Relaxed structures: Cd4HgS5

Biaxial strain was applied to Cd4HgS5 in the (001) plane. Positive strain is tensile. The atoms and the rest of the lattice relaxed, so that the only stress is the imposed one.

Cd4HgS5 (Imm2), +1% biaxial strain in the (001) plane, relaxed in PBEsol:
{"group": "Imm2", "cell": {"a": 4.171, "b": 20.832, "c": 5.742}, "sites": [["Cd", "4d", 0, 0.2003, 0.9994], ["Cd", "4d", 0, 0.3996, 0.9999], ["Hg", "2a", 0, 0, 0.0008], ["S", "2b", 0, 0.5, 0.2462], ["S", "4d", 0, 0.1009, 0.2516], ["S", "4d", 0, 0.2999, 0.2507]]}

Cd4HgS5 (Imm2), +2% biaxial strain in the (001) plane, relaxed in PBEsol:
{"group": "Imm2", "cell": {"a": 4.212, "b": 21.038, "c": 5.652}, "sites": [["Cd", "4d", 0, 0.2003, 0.9994], ["Cd", "4d", 0, 0.3996, 0.9999], ["Hg", "2a", 0, 0, 0.0006], ["S", "2b", 0, 0.5, 0.2461], ["S", "4d", 0, 0.1008, 0.2516], ["S", "4d", 0, 0.2999, 0.2507]]}

Cd4HgS5 (Imm2), +3% biaxial strain in the (001) plane, relaxed in PBEsol:
{"group": "Imm2", "cell": {"a": 4.253, "b": 21.244, "c": 5.56}, "sites": [["Cd", "4d", 0, 0.2003, 0.9994], ["Cd", "4d", 0, 0.3996, 0.9999], ["Hg", "2a", 0, 0, 0.0005], ["S", "2b", 0, 0.5, 0.246], ["S", "4d", 0, 0.1008, 0.2517], ["S", "4d", 0, 0.2999, 0.2507]]}

Cd4HgS5 (Imm2), +3% biaxial strain in the (001) plane, other dimensions held, relaxed in PBEsol:
{"group": "Imm2", "cell": {"a": 4.253, "b": 21.244, "c": 5.83}, "sites": [["Cd", "4d", 0, 0.2002, 0.9995], ["Cd", "4d", 0, 0.3996, 0.9999], ["Hg", "2a", 0, 0, 0.0005], ["S", "2b", 0, 0.5, 0.2463], ["S", "4d", 0, 0.1008, 0.2516], ["S", "4d", 0, 0.2999, 0.2506]]}
